Relaxed structures from a DFT study of SnO2 (P42/mnm) with Zr on 6.25% of the Sn sites (1.7×10²¹ cm⁻³); periodic array of neutral dopants, at the undoped r2SCAN lattice

They can include metastable forms, forms that only their symmetry keeps from distorting, and reference structures, such as a clean host or a free molecule. Many lattices were held, and may come from another functional.

A doped cell (Sn15ZrO32), relaxed in r2SCAN on the undoped crystal's lattice:
{"group": "Fmmm", "cell": {"a": 12.804, "b": 13.461, "c": 13.461}, "sites": [["O", "8i", 0, 0, 0.1551], ["O", "8i", 0, 0, 0.3484], ["O", "16j", 0.25, 0.25, 0.0975], ["O", "16m", 0, 0.2492, 0.097], ["O", "16n", 0.2494, 0, 0.1529], ["O", "16o", 0.1248, 0.0972, 0.5], ["O", "16o", 0.1269, 0.0979, 0], ["O", "32p", 0.1249, 0.1528, 0.2504], ["Sn", "4b", 0, 0, 0.5], ["Sn", "8c", 0, 0.25, 0.25], ["Sn", "8f", 0.25, 0.25, 0.25], ["Sn", "8g", 0.2491, 0, 0.5], ["Sn", "16n", 0.125, 0, 0.2514], ["Sn", "16o", 0.1254, 0.2498, 0.5], ["Zr", "4a", 0, 0, 0]]}
